Relaxed structures: V3Co

In V3Co, a fraction x of the Co atoms was replaced by Pd. Every composition used one cell of 16 atoms with 4 of these sites, and the atoms and the lattice relaxed.

V12Co3Pd (Fm-3), relaxed in PBEsol (Quantum ESPRESSO):
{"group": "Fm-3", "cell": {"a": 9.26}, "sites": [["Co", "4b", 0, 0, 0.5], ["Co", "8c", 0.25, 0.25, 0.25], ["Pd", "4a", 0, 0, 0], ["V", "48h", 0, 0.2444, 0.3735]]}

V6CoPd (Pm-3), relaxed in PBEsol (Quantum ESPRESSO):
{"group": "Pm-3", "cell": {"a": 4.672}, "sites": [["Co", "1b", 0.5, 0.5, 0.5], ["Pd", "1a", 0, 0, 0], ["V", "6g", 0, 0.2572, 0.5]]}

V12CoPd3 (Fm-3), relaxed in PBEsol (Quantum ESPRESSO):
{"group": "Fm-3", "cell": {"a": 9.423}, "sites": [["Co", "4a", 0, 0, 0], ["Pd", "4b", 0, 0, 0.5], ["Pd", "8c", 0.25, 0.25, 0.25], ["V", "48h", 0, 0.1231, 0.2427]]}

V3Pd (Pm-3n), relaxed in r2SCAN (VASP):
{"group": "Pm-3n", "cell": {"a": 4.786}, "sites": [["Pd", "2a", 0, 0, 0], ["V", "6d", 0, 0.25, 0.5]]}
